Relaxed structures: Mg2GdAg

In Mg2GdAg, one Mg atom in 16 was replaced by Zn, In or Sn. All runs used one cell of 32 atoms, in which the atoms and the lattice relaxed.

Zn substituting for Mg in Mg2GdAg (I4/mmm), 1 in 16, spin-polarized, relaxed in PBEsol:
32
Lattice="0 6.9536 6.9536 0 6.9535 -6.9535 -6.9902 -0.0001 -6.9536" pbc="T T T"
Ag -6.984 6.957 -10.434
Mg -5.179 5.215 -8.692
Mg -5.243 8.692 -8.631
Ag -6.984 3.473 -6.95
Gd -6.895 0.096 -6.857
Gd -3.59 3.379 -6.856
Ag -3.502 6.961 -6.946
Ag -6.983 10.423 -6.946
Mg -1.748 5.215 -5.273
Zn -5.244 1.738 -5.215
Mg -5.243 5.276 -5.215
Mg -5.243 8.692 -5.215
Mg -1.812 8.692 -5.215
Mg -5.243 12.108 -5.215
Gd -3.59 0.097 -3.574
Gd -6.895 3.38 -3.573
Ag -3.501 3.473 -3.48
Gd -0.018 3.497 -3.456
Gd -3.477 6.934 -3.457
Ag -6.983 6.961 -3.484
Ag -3.502 10.423 -3.484
Mg -5.243 8.692 -1.799
Mg -1.748 1.68 -1.738
Mg -5.305 5.215 -1.738
Mg -1.748 5.215 -1.738
Mg -1.748 8.75 -1.738
Mg -1.748 12.169 -1.738
Gd -3.477 3.497 -0.02
Gd -0.018 6.933 -0.02
Ag -3.501 6.957 0.004
Mg -1.682 8.692 1.738
Mg -1.748 5.215 1.796

Zn substituting for Mg in Mg2GdAg (I4/mmm), 1 in 16, spin-polarized, relaxed in r2SCAN:
32
Lattice="0 7.0056 7.0056 0 7.0052 -7.0052 -7.1022 -0.0002 -7.0054" pbc="T T T"
Ag -7.1 7 -10.503
Mg -5.255 5.254 -8.757
Mg -5.327 8.757 -8.693
Ag -7.1 3.508 -7.011
Ag -3.554 7.011 -6.999
Ag -7.099 10.503 -7
Gd -7.007 0.098 -6.908
Gd -3.647 3.402 -6.905
Zn -5.33 1.751 -5.254
Mg -5.327 5.317 -5.254
Mg -1.776 5.254 -5.311
Mg -5.328 8.757 -5.254
Mg -1.847 8.757 -5.254
Mg -5.327 12.196 -5.254
Gd -3.647 0.101 -3.603
Gd -7.007 3.405 -3.6
Ag -3.553 3.507 -3.498
Gd -0.018 3.526 -3.479
Ag -7.099 7.01 -3.507
Gd -3.533 6.984 -3.481
Ag -3.554 10.502 -3.508
Mg -1.776 1.694 -1.752
Mg -5.394 5.254 -1.751
Mg -1.778 5.254 -1.751
Mg -5.327 8.757 -1.815
Mg -1.776 8.814 -1.751
Mg -1.777 12.259 -1.751
Gd -3.533 3.524 -0.021
Ag -3.553 7.001 -0.004
Gd -0.018 6.982 -0.024
Mg -1.776 5.254 1.809
Mg -1.699 8.757 1.752

In substituting for Mg in Mg2GdAg (I4/mmm), 1 in 16, spin-polarized, relaxed in PBEsol:
32
Lattice="0 6.9791 6.9791 0 6.979 -6.979 -7.0245 0 -6.979" pbc="T T T"
Mg -5.255 5.234 -8.724
Mg -5.268 8.724 -8.696
Gd -7.011 0.015 -6.964
Gd -3.526 3.475 -6.965
Ag -3.512 6.98 -6.978
In -5.268 1.745 -5.234
Mg -1.756 5.234 -5.247
Mg -5.268 5.262 -5.234
Mg -5.268 8.724 -5.234
Mg -1.783 8.724 -5.234
Mg -5.268 12.186 -5.234
Gd -3.526 0.014 -3.504
Gd -7.011 3.474 -3.505
Ag -3.483 3.519 -3.46
Gd -0.004 3.492 -3.487
Gd -3.508 6.976 -3.486
Ag -0.029 6.95 -3.461
Ag -3.512 10.468 -3.49
Mg -5.268 8.724 -1.772
Mg -1.756 1.732 -1.745
Mg -5.284 5.234 -1.745
Mg -1.755 5.234 -1.745
Mg -1.756 8.737 -1.745
Mg -1.756 12.213 -1.745
Gd -3.508 3.493 -0.003
Ag -0.029 3.518 -0.029
Ag -3.483 6.95 -0.029
Gd -0.004 6.977 -0.002
Ag -0.001 10.467 0.001
Mg -1.73 8.724 1.745
Mg -1.756 5.234 1.758
Ag -0.001 6.98 3.488

In substituting for Mg in Mg2GdAg (I4/mmm), 1 in 16, spin-polarized, relaxed in r2SCAN:
32
Lattice="0 7.0278 7.0278 0 7.0277 -7.0277 -7.1413 0 -7.0278" pbc="T T T"
Mg -5.341 5.271 -8.785
Mg -5.356 8.785 -8.753
Gd -7.128 0.018 -7.01
Gd -3.583 3.498 -7.012
Ag -3.567 7.028 -7.028
In -5.354 1.757 -5.271
Mg -5.356 5.303 -5.271
Mg -1.785 5.271 -5.284
Mg -5.354 8.785 -5.271
Mg -1.817 8.785 -5.271
Mg -5.356 12.266 -5.271
Gd -3.583 0.016 -3.53
Gd -7.128 3.496 -3.532
Ag -3.535 3.55 -3.478
Gd -0.007 3.516 -3.512
Gd -3.564 7.023 -3.51
Ag -0.036 6.993 -3.479
Ag -3.567 10.542 -3.514
Mg -1.785 1.744 -1.757
Mg -5.375 5.271 -1.757
Mg -1.783 5.271 -1.757
Mg -5.356 8.785 -1.789
Mg -1.785 8.798 -1.757
Mg -1.783 12.299 -1.757
Gd -3.564 3.518 -0.004
Ag -0.036 3.549 -0.035
Ag -3.535 6.992 -0.036
Gd -0.007 7.026 -0.002
Ag -0.004 10.541 0.001
Mg -1.785 5.271 1.77
Mg -1.757 8.785 1.757
Ag -0.004 7.029 3.513

Sn substituting for Mg in Mg2GdAg (I4/mmm), 1 in 16, spin-polarized, relaxed in PBEsol:
{"group": "I-4m2", "cell": {"a": 9.887, "c": 14.045}, "sites": [["Ag", "8i", 0, 0.2502, 0.8748], ["Ag", "8i", 0, 0.2572, 0.3713], ["Gd", "8i", 0, 0.2465, 0.6235], ["Gd", "8i", 0, 0.2511, 0.1257], ["Mg", "2a", 0, 0, 0], ["Mg", "2c", 0, 0.5, 0.25], ["Mg", "2d", 0, 0.5, 0.75], ["Mg", "4e", 0, 0, 0.2465], ["Mg", "4f", 0, 0.5, 0.5019], ["Mg", "8g", 0.2465, 0.2465, 0], ["Mg", "8h", 0.2483, 0.2517, 0.75], ["Sn", "2b", 0, 0, 0.5]]}

Sn substituting for Mg in Mg2GdAg (I4/mmm), 1 in 16, spin-polarized, relaxed in r2SCAN:
{"group": "I-4m2", "cell": {"a": 9.962, "c": 14.275}, "sites": [["Ag", "8i", 0, 0.2503, 0.3745], ["Ag", "8i", 0, 0.259, 0.8705], ["Gd", "8i", 0, 0.2459, 0.1236], ["Gd", "8i", 0, 0.2512, 0.626], ["Mg", "2b", 0, 0, 0.5], ["Mg", "2c", 0, 0.5, 0.25], ["Mg", "2d", 0, 0.5, 0.75], ["Mg", "4e", 0, 0, 0.2542], ["Mg", "4f", 0, 0.5, 0.0023], ["Mg", "8g", 0.2459, 0.2459, 0.5], ["Mg", "8h", 0.2483, 0.2517, 0.25], ["Sn", "2a", 0, 0, 0]]}
